Relaxed structures: CrN

In CrN, every Cr atom was replaced by Hf or Ta. Each began in the structure of CrN, and the atoms and the lattice relaxed within its symmetry.

TaN (Fm-3m), unstable to distortion according to a learned potential, relaxed in PBEsol (VASP):
{"group": "Fm-3m", "cell": {"a": 4.38}, "sites": [["N", "4a", 0, 0, 0], ["Ta", "4b", 0, 0, 0.5]]}
